Relaxed structures: Mg2Rh3Ge2

One point defect at a time was put into Mg2Rh3Ge2: Ge vacancy; Mg-on-Ge antisite; Ge-on-Rh antisite (14-fold site). The perfect cell has 28 atoms. Its lattice was held, and the atoms relaxed.

A neutral Ge vacancy in Mg2Rh3Ge2 (R-3m), 28-atom cell, relaxed in r2SCAN:
{"group": "R3m", "cell": {"a": 8.522, "c": 20.962}, "sites": [["Ge", "3a", 0, 0, 0.6105], ["Ge", "9b", 0.0026, 0.5013, 0.3913], ["Ge", "9b", 0.1685, 0.3369, 0.9493], ["Mg", "3a", 0, 0, 0.1273], ["Mg", "3a", 0, 0, 0.8675], ["Mg", "9b", 0.0064, 0.5032, 0.8709], ["Mg", "9b", 0.0204, 0.5102, 0.1263], ["Rh", "3a", 0, 0, 0.2684], ["Rh", "3a", 0, 0, 0.7359], ["Rh", "3a", 0, 0, 0.9955], ["Rh", "9b", 0.0053, 0.5027, 0.735], ["Rh", "9b", 0.1673, 0.3346, 0.5978], ["Rh", "9b", 0.1693, 0.3387, 0.3315]]}

A neutral Ge vacancy in Mg2Rh3Ge2 (R-3m), 28-atom cell, relaxed in PBEsol:
{"group": "R3m", "cell": {"a": 8.492, "c": 20.919}, "sites": [["Ge", "3a", 0, 0, 0.8885], ["Ge", "9b", 0.0034, 0.5017, 0.8839], ["Ge", "9b", 0.1677, 0.3354, 0.4436], ["Mg", "3a", 0, 0, 0.3721], ["Mg", "3a", 0, 0, 0.6327], ["Mg", "9b", 0.1702, 0.3403, 0.9628], ["Mg", "9b", 0.1766, 0.3531, 0.7063], ["Rh", "3a", 0, 0, 0.2306], ["Rh", "3a", 0, 0, 0.5034], ["Rh", "3a", 0, 0, 0.7641], ["Rh", "9b", 0.0016, 0.5008, 0.2356], ["Rh", "9b", 0.0056, 0.5028, 0.5015], ["Rh", "9b", 0.1685, 0.337, 0.0986]]}

A neutral Mg-on-Ge antisite in Mg2Rh3Ge2 (R-3m), 28-atom cell, relaxed in r2SCAN:
{"group": "R3m", "cell": {"a": 8.522, "c": 20.962}, "sites": [["Ge", "3a", 0, 0, 0.6108], ["Ge", "9b", 0.0025, 0.5012, 0.3906], ["Ge", "9b", 0.1696, 0.3391, 0.9485], ["Mg", "3a", 0, 0, 0.1296], ["Mg", "3a", 0, 0, 0.3866], ["Mg", "3a", 0, 0, 0.8702], ["Mg", "9b", 0.1668, 0.3335, 0.4617], ["Mg", "9b", 0.1681, 0.3361, 0.2029], ["Rh", "3a", 0, 0, 0.2606], ["Rh", "3a", 0, 0, 0.7355], ["Rh", "3a", 0, 0, 0.9954], ["Rh", "9b", 0.0121, 0.506, 0.7363], ["Rh", "9b", 0.1673, 0.3345, 0.5988], ["Rh", "9b", 0.1685, 0.3369, 0.3316]]}

A neutral Mg-on-Ge antisite in Mg2Rh3Ge2 (R-3m), 28-atom cell, relaxed in PBEsol:
{"group": "R3m", "cell": {"a": 8.492, "c": 20.919}, "sites": [["Ge", "3a", 0, 0, 0.8885], ["Ge", "9b", 0.0053, 0.5027, 0.8846], ["Ge", "9b", 0.1679, 0.3358, 0.4442], ["Mg", "3a", 0, 0, 0.1125], ["Mg", "3a", 0, 0, 0.3698], ["Mg", "3a", 0, 0, 0.6302], ["Mg", "9b", 0.0007, 0.5004, 0.3711], ["Mg", "9b", 0.0024, 0.5012, 0.6308], ["Rh", "3a", 0, 0, 0.2388], ["Rh", "3a", 0, 0, 0.5039], ["Rh", "3a", 0, 0, 0.7646], ["Rh", "9b", 0.0013, 0.5006, 0.2347], ["Rh", "9b", 0.0036, 0.5018, 0.5015], ["Rh", "9b", 0.1727, 0.3455, 0.0971]]}

A neutral Ge-on-Rh antisite (14-fold site) in Mg2Rh3Ge2 (R-3m), 28-atom cell, relaxed in r2SCAN:
{"group": "R-3m", "cell": {"a": 8.522, "c": 20.962}, "sites": [["Ge", "3a", 0, 0, 0], ["Ge", "6c", 0, 0, 0.3842], ["Ge", "18h", 0.009, 0.5045, 0.3959], ["Mg", "6c", 0, 0, 0.1332], ["Mg", "18h", 0.0061, 0.503, 0.1294], ["Rh", "6c", 0, 0, 0.2625], ["Rh", "9e", 0, 0.5, 0], ["Rh", "18h", 0.0072, 0.5036, 0.7327]]}

A neutral Ge-on-Rh antisite (14-fold site) in Mg2Rh3Ge2 (R-3m), 28-atom cell, relaxed in PBEsol:
{"group": "R-3m", "cell": {"a": 8.492, "c": 20.919}, "sites": [["Ge", "3a", 0, 0, 0], ["Ge", "6c", 0, 0, 0.3841], ["Ge", "18h", 0.0086, 0.5043, 0.3949], ["Mg", "6c", 0, 0, 0.1334], ["Mg", "18h", 0.0054, 0.5027, 0.1301], ["Rh", "6c", 0, 0, 0.2627], ["Rh", "9e", 0, 0.5, 0], ["Rh", "18h", 0.0052, 0.5026, 0.7326]]}
